Computed properties of K3NaAu2Bi2 (Pm)

The starting structure is a calculated one from the Open Quantum Materials Database.

How was it computed?
HSE06: hybrid DFT (our DFT code), gave the structure
r2SCAN: meta-GGA DFT (our DFT code), relaxed for itself
PET-OMat-S: machine-learned potential, relaxed for itself
PBEsol: plane-wave DFT (our DFT code), relaxed for itself

Computing times, on virtual CPUs of a shared Intel Xeon server
Method | k-points | One run
HSE06 (our DFT code) | 4×4×4 | 4.4 min on 2 CPUs
HSE06 (VASP) | 2×2×2 | not given
PBEsol (our DFT code) | 4×4×4 | 2 min on 1 CPU
r2SCAN (our DFT code) | 4×4×4 | 2.8 min on 2 CPUs
revTPSS (VASP) | 4×4×4 | not given
MS1 (VASP) | 4×4×4 | not given
RS-DDH (VASP) | 2×2×2 | not given
PET-OMat-S | n/a | under 1 s on 1 CPU
One run is the wall time to compute the 8-atom cell from scratch, at fixed geometry with those k-points, plus any analysis of its bands, orbitals and charges, which differs between methods. One run of RS-DDH (VASP) leaves out the run for its permittivity. Semilocal runs correct the energies, forces and stresses of HSE06 (VASP) for a coarse k-mesh, and a single run's time leaves them out.

Where are the atoms?
Monoclinic, Pm (No. 6), with a = 6.370 Å, b = 6.494 Å, c = 6.815 Å, β = 105.9°
Na 1b (0.673, 1/2, 0.628)
K 1a (0.990, 0, 0.995), 1a (0.358, 0, 0.669), 1b (0.035, 1/2, 0.303)
Au 2c (0.510, 0.252, 0.164)
Bi 1a (0.787, 0, 0.442), 1b (0.259, 1/2, 0.863)

What does the calculation predict?
Property | Method and value
Formation energy (eV/atom) | HSE06 gives −0.449, r2SCAN gives −0.491, PET-OMat-S gives −0.405, PBEsol gives −0.367
Bulk modulus (GPa) | PET-OMat-S gives 17, PBEsol gives 19
Shear modulus (GPa) | PET-OMat-S gives 7, PBEsol gives 8

What is known of its stability?
At 0 K, PBEsol finds no imaginary vibration at the zone centre.